Relaxed structures: CoIn3

In CoIn3, every In atom was replaced by Ga or Tl. Each began in the structure of CoIn3, and the atoms and the lattice relaxed within its symmetry.

CoGa3 (P42/mnm), relaxed in PBEsol (GPAW):
{"group": "P4_2/mnm", "cell": {"a": 6.193, "c": 6.377}, "sites": [["Co", "4f", 0.1536, 0.1536, 0], ["Ga", "4c", 0, 0.5, 0], ["Ga", "8j", 0.1526, 0.8474, 0.2445]]}
